Relaxed structures: AgInCr4Se8

One point defect at a time was put into AgInCr4Se8: Ag-on-Cr antisite; Se vacancy (next to 3 Cr and 1 In); Ag-on-Se antisite (next to 3 Cr and 1 In). The perfect cell has 28 atoms. Its lattice was held, and the atoms relaxed.

A neutral Ag-on-Cr antisite in AgInCr4Se8 (F-43m), 28-atom cell, spin-polarized, relaxed in PBEsol:
28
Lattice="7.5236 0 0 0 -4.3438 -6.143 0 8.6875 -6.143" pbc="T T T"
Cr 3.715 4.431 -9.976
Se 3.684 2.231 -8.736
Se 2.053 5.561 -8.54
Se 5.396 5.562 -8.54
Se 0.146 1.923 -8.427
Ag 7.476 4.356 -7.687
Cr 0.044 -0.024 -6.957
Cr 3.715 6.539 -6.995
In 3.735 2.2 -6.163
Se 5.323 7.573 -5.355
Se 0.003 -1.896 -5.254
Se 1.666 0.922 -5.259
Se 5.88 0.97 -5.293
Se 3.684 4.636 -5.334
Se 2.058 7.471 -5.283
Se 3.751 -2.149 -5.126
Se 0.146 4.242 -5.147
Cr 1.936 -1.118 -3.817
Cr 5.575 -1.106 -3.825
Cr 0.044 2.207 -3.802
Cr 1.825 5.385 -3.808
Ag 5.728 5.388 -3.81
Se 0.003 -0.023 -2.604
Se 3.751 -0.227 -2.408
Se 1.712 3.36 -2.376
Se 5.967 3.23 -2.284
Ag 3.798 2.17 -1.535
In 7.47 0.027 -0.019

A neutral Se vacancy (next to 3 Cr and 1 In) in AgInCr4Se8 (F-43m), 28-atom cell, spin-polarized, relaxed in PBEsol:
27
Lattice="7.5236 0 0 0 -4.3438 -6.143 0 8.6875 -6.143" pbc="T T T"
Cr 3.831 4.466 -9.962
Se 3.662 2.23 -8.798
Se 2.093 5.576 -8.55
Se 7.457 1.937 -8.546
Se 5.481 5.567 -8.544
Ag 0.043 4.33 -7.669
Cr 7.479 -0.028 -6.968
Cr 3.831 6.537 -7.033
In 3.703 2.21 -6.17
In 0.673 8.321 -5.884
Se 0.004 -1.973 -5.302
Se 1.597 0.967 -5.291
Se 5.836 0.959 -5.286
Se 3.662 4.695 -5.312
Se 5.41 7.525 -5.321
Se 3.742 -2.146 -5.13
Se 7.457 4.359 -5.12
Cr 5.61 5.448 -3.853
Cr 1.872 -1.087 -3.839
Cr 5.633 -1.111 -3.821
Cr 7.479 2.217 -3.794
Cr 1.743 5.352 -3.785
Se 0.004 -0.003 -2.515
Se 3.742 -0.222 -2.41
Se 1.625 3.357 -2.374
Se 5.798 3.406 -2.408
Ag 3.747 2.177 -1.539

A neutral Ag-on-Se antisite (next to 3 Cr and 1 In) in AgInCr4Se8 (F-43m), 28-atom cell, spin-polarized, relaxed in PBEsol:
28
Lattice="7.5236 0 0 0 -4.3438 -6.143 0 8.6875 -6.143" pbc="T T T"
Cr 3.887 4.483 -9.867
Se 3.702 2.207 -8.769
Se 7.501 1.928 -8.562
Se 2.1 5.564 -8.542
Se 5.603 5.574 -8.549
Ag 0.097 4.284 -7.637
Cr 3.887 6.454 -7.08
Cr 7.491 0 -6.978
In 3.724 2.19 -6.156
In 0.058 8.627 -6.1
Se 7.491 -1.885 -5.3
Se 1.61 0.961 -5.287
Se 5.851 0.966 -5.291
Se 3.702 4.659 -5.301
Ag 2.217 7.441 -5.262
Se 5.316 7.502 -5.305
Se 3.74 -2.176 -5.112
Se 7.501 4.371 -5.107
Cr 1.897 -1.098 -3.831
Cr 5.598 -1.096 -3.832
Cr 7.491 2.235 -3.817
Cr 5.644 5.427 -3.837
Cr 1.804 5.283 -3.736
Se 7.491 0.025 -2.599
Se 3.74 -0.249 -2.387
Se 5.815 3.402 -2.405
Se 1.637 3.3 -2.333
Ag 3.781 2.152 -1.522
